HfZrNbN3 (P21/m)

The starting structure is that of ZrN (Fm-3m), with 1/3 of the Zr replaced by Hf and 1/3 of the Zr replaced by Nb in one ordered arrangement.

Structure relaxed by PBE in the program Quantum ESPRESSO. Relaxed separately: the machine-learned potential MACE-MPA-0.

Computing times, on virtual CPUs of a shared server
Method | k-points | One run
PBE (Quantum ESPRESSO) | 5×9×4 | 2.4 min on 8 CPUs
MACE-MPA-0 | n/a | under 1 s on 1 CPU
One run is the wall time to compute the 12-atom cell from scratch, at fixed geometry with those k-points, plus any analysis of its bands, orbitals and charges, which differs between methods.

The density of states is a broadened average over interpolated bands, and can be 20% or more from the value at the Fermi level itself.

data_HfZrNbN3
_symmetry_space_group_name_H-M 'P21/m'
_symmetry_Int_Tables_number 11
_cell_length_a 5.587
_cell_length_b 3.183
_cell_length_c 7.801
_cell_angle_alpha 90
_cell_angle_beta 90.26
_cell_angle_gamma 90
loop_
_atom_site_label
_atom_site_fract_x
_atom_site_fract_y
_atom_site_fract_z
N1 0.579 0.25 0.1728
N2 0.2624 0.25 0.5001
N3 0.0886 0.75 0.1728
Zr1 0.2427 0.25 0.9921
Nb1 0.0773 0.75 0.6563
Hf1 0.4118 0.75 0.3317

Property | Method and value
Formation energy (eV/atom) | PBE gives −1.518, MACE-MPA-0 gives −1.540
Volume per atom (Å³) | PBE gives 11.56, MACE-MPA-0 gives 11.75
Bulk modulus (GPa) | MACE-MPA-0 gives 266
Density of states within 0.4 eV of E_F (states/eV per atom) | PBE gives 0.34

It has no band gap in PBE, and the states at the Fermi level are mainly Nb d and Zr d.

At 0 K, MACE-MPA-0 finds no imaginary vibration in a supercell of 24 atoms.